Computed properties of Ta2V3CN4 (P3m1)

Ta2V3CN4 was built from Ta2Nb3CN4 (P3m1; itself made from NbN by substitution) by replacing Nb by V.

Structure relaxed by PBE in the program Quantum ESPRESSO. Relaxed separately: the machine-learned potential MACE-MPA-0.

Computing times, on virtual CPUs of a shared server
Method | k-points | One run
PBE (Quantum ESPRESSO) | 12×12×2 | 1.8 min on 6 CPUs
r2SCAN (VASP) | 12×12×2 | not given
MACE-MPA-0 | n/a | under 1 s on 1 CPU
One run is the wall time to compute the 10-atom cell from scratch, at fixed geometry with those k-points, plus any analysis of its bands, orbitals and charges, which differs between methods.

The density of states is a broadened average over interpolated bands, and can be 20% or more from the value at the Fermi level itself. The formation energy's elemental references include diamond-cubic C.

The crystal is trigonal (P3m1). Its primitive cell in POSCAR format:
Ta2V3CN4
1.0
1.431 -2.4786 0
-2.8621 0 0
0 0 -13.7257
C N V Ta
1 4 3 2
Direct
0.3333 0.6667 0.9898
0.3333 0.6667 0.7973
0.3333 0.6667 0.6084
0.3333 0.6667 0.396
0.3333 0.6667 0.2067
0.6667 0.3333 0.8963
0.6667 0.3333 0.705
0.6667 0.3333 0.3005
0.6667 0.3333 0.5025
0.6667 0.3333 0.0974

At 0 K, MACE-MPA-0 finds no imaginary vibration in a supercell of 40 atoms.

Property | Method and value
Formation energy (eV/atom) | PBE gives −0.930, MACE-MPA-0 gives −0.778
Volume per atom (Å³) | PBE gives 9.74, MACE-MPA-0 gives 9.82
Bulk modulus (GPa) | MACE-MPA-0 gives 269
Density of states at E_F (states/eV per atom) | PBE gives 0.37

It has no band gap in PBE, and the states at the Fermi level are mainly V d and Ta d.